Crystal record: TaZr2CN2 (I4mm)

TaZr2CN2 was built from HfZr2CN2 (I4mm; itself made from ZrN by substitution) by replacing Hf by Ta.

The geometry is from r2SCAN (our DFT code, 500 eV cutoff) under symmetry constraints. Values from PBEsol (our DFT code) follow a separate relaxation.

Computing times, on virtual CPUs of a shared AMD EPYC server
Method | k-points | One run
r2SCAN (our DFT code) | 12×12×12 | 70 s on 1 CPU
r2SCAN (VASP) | 12×12×12 | not given
PBEsol (our DFT code) | 12×12×12 | 54 s on 1 CPU
rMS-RPBEl (VASP) | 12×12×12 | not given
r2SCAN+SOC (our DFT code) | 12×12×12 | 2 min on 2 CPUs
HSE06 (our DFT code) | 10×10×10 | 45 s on 8 CPUs
One run is the wall time to compute the 6-atom cell from scratch, at fixed geometry with those k-points, plus any analysis of its bands, orbitals and charges, which differs between methods.

The formation energy's elemental references include diamond-cubic C. The plasma energy is the unscreened one, from the bands' slopes on the Fermi surface, which was sampled on a fine grid of its own, and not on the k-mesh. It is not the plasmon's energy, which is shifted by transitions between bands. Among metals that have been measured, Drude fits to optical data mostly come within 10% of such values for simple and noble metals. They are up to about 40% lower for transition metals and their compounds, and lower still for strongly correlated ones. The mean over directions is a root mean square, and can be far from the value in any one direction: here the values in the basal plane and along c differ by a factor of up to 2.1. Spin-orbit coupling can matter with Ta: in tests on metals with 5d elements, it lowered the plasma energy by 5% typically and 17% at most. The product ρλ of resistivity and mean free path follows from the Fermi surface alone, which was sampled on a fine grid of its own, and not on the k-mesh. It assumes one mean free path λ for all electrons, and gives neither ρ nor λ by itself. The smaller it is, the less resistivity a thin film's or wire's surfaces add. As a guide to real films it is rough: among metals that have been measured, fits to resistivity against thickness match it for some, and are larger for most, at times tenfold. The mean over directions is a harmonic one, and can be far from the value in any one direction: here the values in the basal plane and along c differ by a factor of up to 3.3. Spin-orbit coupling can matter with Ta: in tests on W and Pt, it raised ρλ by 10 to 25%.

The crystal is tetragonal (I4mm). Its primitive cell in POSCAR format:
TaZr2CN2
1.0
0 -3.222 0
-3.222 0 0
1.611 -1.611 -6.8437
C N Zr Ta
1 2 2 1
Direct
0.6629 0.3371 0.6742
0.9977 0.0023 0.0047
0.3397 0.6603 0.3206
0.8296 0.1704 0.3407
0.1639 0.8361 0.6722
0.5062 0.4938 0.9877

At 0 K, the machine-learned potential PET-OMAD-S finds it unstable, with imaginary vibration in a supercell of 24 atoms (down to 58i cm⁻¹).

Property | r2SCAN | PBEsol
Formation energy (eV/atom) | −1.393 | −1.367
Volume per atom (Å³) | 11.84 | 11.59
Drude plasma energy (mean over directions), in eV | 6.65 | 6.80
Resistivity times mean free path, ρλ (mean over directions), in 10⁻¹⁶ Ω m² | 9.62 | 9.28

It has no band gap in r2SCAN, and the states at the Fermi level are mainly Ta d and Zr d. It has none in HSE06 either.